Relaxed structures: LuVO4

In LuVO4, one O atom in 24 was replaced by H or Br. All runs used one cell of 36 atoms, in which the atoms and the lattice relaxed.

H substituting for O in LuVO4 (I41/amd), 1 in 24, spin-polarized, relaxed in HSE06:
36
Lattice="-7.0425 0 0 0 -7.0288 0.0324 -3.5213 -3.5576 9.3529" pbc="T T T"
V -3.521 -3.533 0.093
O -4.817 -7.04 0.488
O -2.226 -7.04 0.488
O -4.866 -3.542 1.126
O -2.177 -3.542 1.126
V -3.521 -7.039 1.587
Lu -7.043 -3.495 1.586
O -7.043 -1.28 2.014
O -7.043 -5.707 2.058
O -3.521 -1.315 2.638
O -3.521 -5.739 2.665
V -7.043 -7.012 3.135
Lu -3.521 -3.528 3.148
O -8.348 -3.451 3.632
O -5.737 -3.451 3.632
O -8.35 -7.03 4.213
O -5.735 -7.03 4.213
Lu -3.521 -7.07 4.706
V -7.043 -3.46 4.708
O -3.521 -4.854 5.167
O -3.521 -2.249 5.158
O -7.043 -4.816 5.72
O -7.043 -9.243 5.9
Lu -7.043 -7.001 6.23
V -3.521 -3.55 6.247
O -9.261 -7.098 6.722
O -4.824 -7.098 6.722
O -9.257 -3.556 7.327
O -4.828 -3.556 7.327
V -3.521 -7.083 7.808
Lu -7.043 -3.724 7.802
O -7.043 -5.847 8.133
H -7.043 -8.357 8.277
O -3.521 -8.381 8.895
O -3.521 -5.767 8.876
Lu -3.521 -3.557 9.349

H substituting for O in LuVO4 (I41/amd), 1 in 24, spin-polarized, relaxed in PBEsol:
36
Lattice="-7.0101 0 0 0 -6.9907 0.0337 -3.505 -3.5404 9.2952" pbc="T T T"
Lu 0 -6.985 0.033
V -3.505 -3.539 0.073
O -4.81 -7.009 0.474
O -2.2 -7.009 0.474
O -4.843 -3.54 1.115
O -2.167 -3.54 1.115
V -3.505 -7.004 1.579
Lu -7.01 -3.473 1.574
O -7.01 -5.657 2.03
O -7.01 -1.288 1.99
O -3.505 -1.33 2.633
O -3.505 -5.699 2.676
V -7.01 -6.971 3.117
Lu -3.505 -3.515 3.133
O -8.324 -3.433 3.589
O -5.697 -3.433 3.589
O -8.327 -6.991 4.202
O -5.693 -6.991 4.202
Lu -3.505 -7.029 4.676
V -7.01 -3.439 4.678
O -3.505 -4.839 5.127
O -3.505 -2.218 5.113
O -7.01 -4.802 5.705
O -7.01 -9.175 5.883
Lu -7.01 -6.965 6.185
V -3.505 -3.525 6.213
O -9.199 -7.055 6.672
O -4.821 -7.055 6.672
O -9.197 -3.529 7.299
O -4.823 -3.529 7.299
V -3.505 -7.041 7.762
Lu -7.01 -3.685 7.761
O -7.01 -5.815 8.101
H -7.01 -8.339 8.196
O -3.505 -5.72 8.843
O -3.505 -8.347 8.859

H substituting for O in LuVO4 (I41/amd), 1 in 24, spin-polarized, relaxed in r2SCAN:
36
Lattice="-7.0231 0 0 0 -7.0033 0.0333 -3.5116 -3.5459 9.357" pbc="T T T"
Lu 0 -7 0.033
V -3.512 -3.544 0.083
O -4.815 -7.017 0.483
O -2.208 -7.017 0.483
O -4.858 -3.537 1.126
O -2.165 -3.537 1.126
V -3.512 -7.016 1.589
Lu -7.023 -3.481 1.586
O -7.023 -1.286 2.009
O -7.023 -5.673 2.052
O -3.512 -1.325 2.647
O -3.512 -5.711 2.68
V -7.023 -6.985 3.14
Lu -3.512 -3.518 3.148
O -8.336 -3.439 3.622
O -5.71 -3.439 3.622
O -8.339 -7.004 4.225
O -5.707 -7.004 4.225
Lu -3.512 -7.043 4.708
V -7.023 -3.446 4.709
O -3.512 -4.846 5.164
O -3.512 -2.228 5.153
O -7.023 -4.807 5.733
O -7.023 -9.196 5.909
Lu -7.023 -6.976 6.236
V -3.512 -3.534 6.252
O -9.224 -7.071 6.719
O -4.823 -7.071 6.719
O -9.219 -3.538 7.339
O -4.827 -3.538 7.339
V -3.512 -7.055 7.813
Lu -7.023 -3.7 7.81
O -7.023 -5.823 8.142
H -7.023 -8.347 8.26
O -3.512 -8.36 8.91
O -3.512 -5.733 8.891

H substituting for O in LuVO4 (I41/amd), 1 in 24, spin-polarized, relaxed in r2SCAN+D3(BJ):
36
Lattice="-7.0028 0 0 0 -6.9802 0.0341 -3.5014 -3.5354 9.3373" pbc="T T T"
Lu 0 -6.975 0.034
V -3.501 -3.54 0.079
O -4.803 -6.993 0.482
O -2.199 -6.993 0.482
O -4.845 -3.529 1.122
O -2.157 -3.529 1.122
V -3.501 -6.994 1.587
Lu -7.003 -3.469 1.583
O -7.003 -5.651 2.049
O -7.003 -1.283 2.004
O -3.501 -1.325 2.642
O -3.501 -5.692 2.678
V -7.003 -6.962 3.135
Lu -3.501 -3.508 3.14
O -8.315 -3.426 3.613
O -5.691 -3.426 3.613
O -8.317 -6.982 4.218
O -5.688 -6.982 4.218
Lu -3.501 -7.021 4.699
V -7.003 -3.434 4.699
O -3.501 -2.218 5.14
O -3.501 -4.833 5.154
O -7.003 -4.794 5.721
O -7.003 -9.164 5.901
Lu -7.003 -6.953 6.225
V -3.501 -3.522 6.239
O -9.194 -7.05 6.705
O -4.811 -7.05 6.705
O -9.19 -3.524 7.326
O -4.815 -3.524 7.326
V -3.501 -7.033 7.797
Lu -7.003 -3.683 7.795
O -7.003 -5.804 8.127
H -7.003 -8.328 8.238
O -3.501 -8.335 8.894
O -3.501 -5.712 8.873

Br substituting for O in LuVO4 (I41/amd), 1 in 24, spin-polarized, relaxed in HSE06:
36
Lattice="-7.0011 0 0 0 -7.2075 0.033 -3.5005 -3.6478 9.4769" pbc="T T T"
V -3.501 -2.914 0.276
O -4.804 -0.28 0.509
O -2.197 -0.28 0.509
O -4.819 -3.331 1.322
O -2.182 -3.331 1.322
V -3.501 -7.241 1.622
Lu -7.001 -3.604 1.608
O -7.001 -5.912 2.021
O -7.001 -1.331 2.077
O -3.501 -5.864 2.61
O -3.501 -1.267 2.756
V -7.001 -7.205 3.13
Lu -3.501 -3.619 3.187
O -8.3 -3.635 3.665
O -5.702 -3.635 3.665
O -8.297 -7.204 4.244
O -5.705 -7.204 4.244
V -7.001 -3.613 4.724
Lu -3.501 -7.249 4.774
O -3.501 -4.979 5.221
O -3.501 -2.342 5.24
O -7.001 -4.978 5.753
O -7.001 -2.322 5.824
Lu -7.001 -7.209 6.205
V -3.501 -3.669 6.298
O -9.209 -7.277 6.783
O -4.793 -7.277 6.783
O -9.207 -3.686 7.404
O -4.795 -3.686 7.404
Lu -7.001 -3.9 7.724
V -3.501 -7.285 7.898
O -7.001 -5.934 8.138
Br -7.001 -8.669 8.72
O -3.501 -8.587 8.995
O -3.501 -5.962 8.964
Lu -3.501 -3.693 9.447

Br substituting for O in LuVO4 (I41/amd), 1 in 24, spin-polarized, relaxed in PBEsol:
36
Lattice="-6.9734 0 0 0 -7.14 0.0358 -3.4867 -3.6177 9.4198" pbc="T T T"
V -3.487 -2.83 0.29
O -4.794 -0.32 0.481
O -2.18 -0.32 0.481
O -4.81 -3.28 1.315
O -2.164 -3.28 1.315
V -3.487 -7.174 1.606
Lu -6.973 -3.576 1.595
O -6.973 -5.84 1.991
O -6.973 -1.342 2.045
O -3.487 -5.785 2.601
O -3.487 -1.274 2.749
V -6.973 -7.139 3.113
Lu -3.487 -3.581 3.176
O -8.281 -3.603 3.626
O -5.666 -3.603 3.626
O -8.28 -7.145 4.231
O -5.666 -7.145 4.231
V -6.973 -3.577 4.695
Lu -3.487 -7.182 4.75
O -3.487 -4.949 5.174
O -3.487 -2.297 5.191
O -6.973 -4.953 5.72
O -6.973 -2.289 5.828
Lu -6.973 -7.159 6.172
V -3.487 -3.631 6.263
O -9.158 -7.22 6.733
O -4.789 -7.22 6.733
O -9.158 -3.646 7.374
O -4.789 -3.646 7.374
Lu -6.973 -3.852 7.681
V -3.487 -7.226 7.853
O -6.973 -5.887 8.06
Br -6.973 -8.582 8.723
O -3.487 -5.895 8.927
O -3.487 -8.536 8.964
Lu -3.487 -3.665 9.391

Br substituting for O in LuVO4 (I41/amd), 1 in 24, spin-polarized, relaxed in r2SCAN:
36
Lattice="-6.9811 0 0 0 -7.1639 0.0333 -3.4905 -3.6261 9.4871" pbc="T T T"
V -3.491 -2.845 0.282
O -4.798 -0.32 0.499
O -2.183 -0.32 0.499
O -4.813 -3.294 1.326
O -2.168 -3.294 1.326
V -3.491 -7.197 1.621
Lu -6.981 -3.586 1.606
O -6.981 -5.863 2.011
O -6.981 -1.34 2.075
O -3.491 -5.806 2.612
O -3.491 -1.266 2.771
V -6.981 -7.161 3.136
Lu -3.491 -3.59 3.186
O -8.288 -3.613 3.659
O -5.675 -3.613 3.659
O -8.285 -7.161 4.256
O -5.677 -7.161 4.256
V -6.981 -3.586 4.726
Lu -3.491 -7.206 4.782
O -3.491 -4.961 5.215
O -3.491 -2.309 5.235
O -6.981 -4.96 5.757
O -6.981 -2.292 5.848
Lu -6.981 -7.174 6.215
V -3.491 -3.645 6.303
O -9.172 -7.239 6.784
O -4.79 -7.239 6.784
O -9.171 -3.662 7.419
O -4.791 -3.662 7.419
Lu -6.981 -3.864 7.722
V -3.491 -7.248 7.907
O -6.981 -5.896 8.123
Br -6.981 -8.617 8.773
O -3.491 -8.56 9.014
O -3.491 -5.918 8.984
Lu -3.491 -3.677 9.458

Br substituting for O in LuVO4 (I41/amd), 1 in 24, spin-polarized, relaxed in r2SCAN+D3(BJ):
36
Lattice="-6.9601 0 0 0 -7.1356 0.0324 -3.48 -3.6107 9.4666" pbc="T T T"
V -3.48 -2.813 0.284
O -4.783 -0.333 0.494
O -2.177 -0.333 0.494
O -4.801 -3.276 1.323
O -2.159 -3.276 1.323
V -3.48 -7.166 1.614
Lu -6.96 -3.575 1.601
O -6.96 -5.838 2.002
O -6.96 -1.339 2.07
O -3.48 -5.779 2.607
O -3.48 -1.262 2.763
V -6.96 -7.133 3.128
Lu -3.48 -3.573 3.178
O -8.265 -3.6 3.651
O -5.655 -3.6 3.651
O -8.263 -7.134 4.246
O -5.657 -7.134 4.246
V -6.96 -3.571 4.715
Lu -3.48 -7.174 4.771
O -3.48 -4.942 5.203
O -3.48 -2.294 5.221
O -6.96 -4.944 5.741
O -6.96 -2.281 5.842
Lu -6.96 -7.149 6.204
V -3.48 -3.627 6.29
O -9.142 -7.212 6.768
O -4.778 -7.212 6.768
O -9.142 -3.643 7.405
O -4.778 -3.643 7.405
Lu -6.96 -3.842 7.704
V -3.48 -7.221 7.89
O -6.96 -5.873 8.098
Br -6.96 -8.581 8.772
O -3.48 -8.531 8.996
O -3.48 -5.892 8.965
Lu -3.48 -3.661 9.437
